Relaxed structures: Nb2VN3

In Nb2VN3 at 4 GPa, every V atom was replaced by Cr, Mo or Ta. Each began in the structure of Nb2VN3, and the atoms and the lattice relaxed at 4 GPa within its symmetry.

Nb2MoN3 (P-6m2), at 4 GPa, relaxed in LDA (VASP):
{"group": "P-6m2", "cell": {"a": 2.888, "c": 8.431}, "sites": [["Mo", "1f", "2/3", "1/3", 0.5], ["N", "1c", "1/3", "2/3", 0], ["N", "2h", "1/3", "2/3", 0.3375], ["Nb", "2i", "2/3", "1/3", 0.1686]]}

Nb2TaN3 (P-6m2), at 4 GPa, relaxed in LDA (VASP):
{"group": "P-6m2", "cell": {"a": 2.907, "c": 8.517}, "sites": [["N", "1c", "1/3", "2/3", 0], ["N", "2h", "1/3", "2/3", 0.3339], ["Nb", "2i", "2/3", "1/3", 0.1664], ["Ta", "1f", "2/3", "1/3", 0.5]]}
